Relaxed structures: HfTi3Ge2Si6

Hydrostatic pressure was applied to HfTi3Ge2Si6. The atoms and the lattice relaxed at each pressure.

HfTi3Ge2Si6 (P2), at 3 GPa, relaxed in PBE (VASP):
{"group": "P2", "cell": {"a": 4.889, "b": 8.387, "c": 4.988, "beta": 119.29}, "sites": [["Ge", "1c", 0.5, 0.6591, 0], ["Ge", "1d", 0.5, 0.4155, 0.5], ["Hf", "1c", 0.5, 0.0012, 0], ["Si", "1a", 0, 0.1662, 0], ["Si", "1a", 0, 0.8378, 0], ["Si", "1b", 0, 0.5875, 0.5], ["Si", "1b", 0, 0.9064, 0.5], ["Si", "1c", 0.5, 0.3356, 0], ["Si", "1d", 0.5, 0.0895, 0.5], ["Ti", "1a", 0, 0.4995, 0], ["Ti", "1b", 0, 0.2491, 0.5], ["Ti", "1d", 0.5, 0.7526, 0.5]]}

HfTi3Ge2Si6 (P2), at 6 GPa, relaxed in PBE (VASP):
{"group": "P2", "cell": {"a": 4.856, "b": 8.32, "c": 4.961, "beta": 119.25}, "sites": [["Ge", "1c", 0.5, 0.6591, 0], ["Ge", "1d", 0.5, 0.4155, 0.5], ["Hf", "1c", 0.5, 0.0011, 0], ["Si", "1a", 0, 0.1664, 0], ["Si", "1a", 0, 0.8374, 0], ["Si", "1b", 0, 0.5874, 0.5], ["Si", "1b", 0, 0.9068, 0.5], ["Si", "1c", 0.5, 0.3357, 0], ["Si", "1d", 0.5, 0.0894, 0.5], ["Ti", "1a", 0, 0.4996, 0], ["Ti", "1b", 0, 0.2492, 0.5], ["Ti", "1d", 0.5, 0.7524, 0.5]]}

HfTi3Ge2Si6 (P2), at 12 GPa, relaxed in PBE (VASP):
{"group": "P2", "cell": {"a": 4.797, "b": 8.204, "c": 4.911, "beta": 119.18}, "sites": [["Ge", "1c", 0.5, 0.6591, 0], ["Ge", "1d", 0.5, 0.4153, 0.5], ["Hf", "1c", 0.5, 0.0011, 0], ["Si", "1a", 0, 0.1668, 0], ["Si", "1a", 0, 0.8369, 0], ["Si", "1b", 0, 0.5873, 0.5], ["Si", "1b", 0, 0.9074, 0.5], ["Si", "1c", 0.5, 0.3359, 0], ["Si", "1d", 0.5, 0.089, 0.5], ["Ti", "1a", 0, 0.4997, 0], ["Ti", "1b", 0, 0.2494, 0.5], ["Ti", "1d", 0.5, 0.7521, 0.5]]}
